Dy5Mn9As7 (P-6)

The starting structure is that of Mg5Ni9P7 (P-6), with Mg replaced by Dy, Ni replaced by Mn, and P replaced by As.

VASP relaxed the atoms and the lattice in PBE, with PBE PAW potentials (Mn_pv, As, Dy_3), a 520 eV cutoff, Gaussian smearing of 0.1 eV and 3×3×7 k-points along the computed cell's own vectors. The spins are collinear and spin–orbit coupling is left out, so no moment has an orbital part. An atom's moment is the part within a sphere round it, so the atoms' moments needn't add up to the cell's. In a test, such moments on V to Ni lay typically 0.2 to 0.4 μB from measured ordered moments. In a test, a search of spin orders like the one below ended with antiparallel spins for three in four known antiferromagnets, and with parallel ones for seven in eight ferromagnets.

Computing times, on virtual CPUs of a shared Intel Xeon server
Method | k-points | Work | Runs | Total CPU time
PBE (VASP) | 3×3×7 | 1 cell of 21 atoms, relaxed | 5 | 4.5 h
A total includes any relaxation, mostly from another method's geometry, and further runs for band edges, spin states, other properties or references, whose cells and meshes can differ.

The 4f electrons of Dy are frozen in the core, as in Dy³⁺, so no computed moment includes theirs. By Hund's rules the free ion has 10 μB, from spin and orbit together, and a crystal's field can lower that. The PBE formation energy is against the pure elements, each relaxed by the same method, and has no fitted corrections. In a test on known compounds, such values lay typically 0.05 eV per atom from measured enthalpies, and over 0.18 in one case of ten. It doesn't show whether the crystal is stable against other compounds.

Property | Method and value
Net spin moment of the 21-atom cell, without the 4f electrons of Dy | PBE gives 20.40 μB
Formation energy | PBE gives −0.623 eV/atom
Volume | PBE gives 16.82 Å³ per atom

In PBE the state given has parallel spins, and no gap or one of under 0.1 eV. Its spins started with sizes of 4 μB on Mn. The crystal was first relaxed from a start with parallel spins, and two other patterns of signs were then tried at that geometry. The first state is the one given. The nearest other had antiparallel spins that don't cancel, with a net moment of 7.29 μB for this cell, and lay 54 meV per atom of Mn above it. An order that wasn't tried may lie lower. The relaxation kept the symmetry of the atoms and their starting spins. Any distortions of under 0.02 Å were then averaged out.

The crystal is hexagonal (P-6). Its 21-atom cell in JSON:
{"lattice_angstrom": [[10.199, 0.0, 0.0], [-5.0995, 8.8326, 0.0], [0.0, 0.0, 3.9211]], "species": ["Mn", "Mn", "Mn", "Mn", "Mn", "Mn", "Mn", "Mn", "Mn", "As", "As", "As", "As", "As", "As", "As", "Dy", "Dy", "Dy", "Dy", "Dy"], "fractional": [[0.3575, 0.0859, 0.5], [0.9141, 0.2716, 0.5], [0.7284, 0.6425, 0.5], [0.935, 0.7117, 0.0], [0.2883, 0.2233, 0.0], [0.7767, 0.065, 0.0], [0.1482, 0.7858, 0.5], [0.2142, 0.3624, 0.5], [0.6376, 0.8518, 0.5], [0.1822, 0.9499, 0.0], [0.0501, 0.2323, 0.0], [0.7677, 0.8178, 0.0], [0.3333, 0.6667, 0.5], [0.6423, 0.1005, 0.5], [0.8995, 0.5418, 0.5], [0.4582, 0.3577, 0.5], [0.4316, 0.9022, 0.0], [0.0978, 0.5294, 0.0], [0.4706, 0.5684, 0.0], [0.0, 0.0, 0.5], [0.6667, 0.3333, 0.0]]}

Spin moments in μB, without the 4f electrons of Dy, in the same order of atoms:
PBE: 2.65 2.65 2.65 1.82 1.82 1.82 2.57 2.57 2.57 −0.07 −0.07 −0.07 −0.01 −0.05 −0.05 −0.05 −0.15 −0.15 −0.15 −0.15 −0.12